Orthorhombic Li2Mn3C2 from first principles

The starting structure is that of Li2Rh3B2 (Pbam), with Rh replaced by Mn, and B replaced by C.

VASP relaxed the atoms and the lattice in PBE, with PBE PAW potentials (Li_sv, C, Mn_pv), a 520 eV cutoff, Gaussian smearing of 0.1 eV and 5×3×10 k-points along the computed cell's own vectors. The spins are collinear and spin–orbit coupling is left out, so no moment has an orbital part. An atom's moment is the part within a sphere round it, so the atoms' moments needn't add up to the cell's. In a test, such moments on V to Ni lay typically 0.2 to 0.4 μB from measured ordered moments. In a test, a search of spin orders like the one below ended with antiparallel spins for three in four known antiferromagnets, and with parallel ones for seven in eight ferromagnets.

Computing times, on virtual CPUs of a shared server
Method | k-points | Work | Runs | Total CPU time
PBE (VASP) | 5×3×10 | 1 cell of 14 atoms, relaxed | 7 | 4.9 h
A total includes any relaxation, mostly from another method's geometry, and further runs for band edges, spin states, other properties or references, whose cells and meshes can differ.

The PBE formation energy is against the pure elements, each relaxed by the same method, and has no fitted corrections. In a test on known compounds, such values lay typically 0.05 eV per atom from measured enthalpies, and over 0.18 in one case of ten.

Property | Method and value
Net spin moment of the 14-atom cell | PBE gives 7.88 μB
Formation energy | PBE gives 0.064 eV/atom
Volume | PBE gives 9.09 Å³ per atom

In PBE the state given has parallel spins, and no gap or one of under 0.1 eV. Its spins started with sizes of 4 μB on Mn. The crystal was first relaxed from a start with parallel spins, and two other patterns of signs were then tried at that geometry. The first state is the one given. The nearest other had antiparallel spins that cancel, and lay 21 meV per atom of Mn above it. An order that wasn't tried may lie lower. The relaxation kept the symmetry of the atoms and their starting spins. Any distortions of under 0.02 Å were then averaged out.

As the formation energy is positive, the crystal is unstable against its elements in this method.

The crystal is orthorhombic, Pbam (No. 55), with a = 5.445 Å, b = 8.735 Å, c = 2.677 Å. These and the sites are of the conventional cell, and the computed one has 14 atoms.

Element | Site | Position | Spin moment in PBE (μB)
Li | 4h | 0.3545, 0.0764, 1/2 | −0.01
C | 4h | 0.4679, 0.3251, 1/2 | −0.10
Mn | 4g | 0.1915, 0.2803, 0 | 1.25
Mn | 2a | 0, 0, 0 | 1.64